Trigonal PbCdZnSe3 from first principles

The starting structure is that of CdSe (F-43m), with 1/3 of the Cd replaced by Zn and 1/3 of the Cd replaced by Pb in one ordered arrangement.

Structure relaxed by HSE06 in the program VASP. Also run on that structure: GLLB-SC (GPAW). Relaxed separately: r2SCAN (VASP) and the machine-learned potential PET-OMat-S.

Computing times, on virtual CPUs of a shared Intel Xeon server
Method | k-points | One run
HSE06 (VASP) | 5×5×2 | not given
r2SCAN (VASP) | 7×7×2 | not given
GLLB-SC (GPAW) | 7×7×2 | 48 s on 2 CPUs
TASK (GPAW) | 7×7×2 | 3.3 min on 2 CPUs
B3LYP (VASP) | 4×4×1 | not given
PET-OMat-S | n/a | under 1 s on 1 CPU
One run is the wall time to compute the 6-atom cell from scratch, at fixed geometry with those k-points, plus any analysis of its bands, orbitals and charges, which differs between methods. Semilocal runs correct the energies, forces and stresses of HSE06 (VASP) for a coarse k-mesh, and a single run's time leaves them out.

A machine-learned potential finds that this structure, once disturbed, distorts and gains at least 55 meV per atom. Spin-orbit coupling is left out of the properties listed below, though the crystal holds Pb. The HSE06 k-mesh is coarse, which can put its gap about 0.05 eV off.

Trigonal, P3m1 (No. 156), with a = 4.243 Å, c = 11.536 Å
Zn 1b (1/3, 2/3, 0.6489)
Se 1c (2/3, 1/3, 0.1178), 1b (1/3, 2/3, 0.4307), 1a (0, 0, 0.7089)
Cd 1c (2/3, 1/3, 0.3543)
Pb 1a (0, 0, 0.9895)

Zn has 4 Se at 2.52 to 2.55 Å; Cd has 4 Se at 2.60 to 2.73 Å; Pb has 4 Se at 2.86 to 3.24 Å.

Property | HSE06 | r2SCAN | PET-OMat-S | GLLB-SC
Band gap (eV) | 1.72 | 1.28 | n/a | 2.04
Formation energy (eV/atom) | −0.618 | −0.625 | −0.524 | n/a
Volume per atom (Å³) | 29.98 | 29.70 | 30.74 | n/a
Harmonic-mean electron mass (m_e) | n/a | 0.576 | n/a | 0.235
Harmonic-mean hole mass (m_e) | n/a | 0.64 | n/a | 0.69

In HSE06 the gap is indirect. TASK in the program GPAW disagrees on the harmonic-mean electron mass, giving 0.740 m_e.

At 0 K, PET-OMat-S finds it unstable against strain.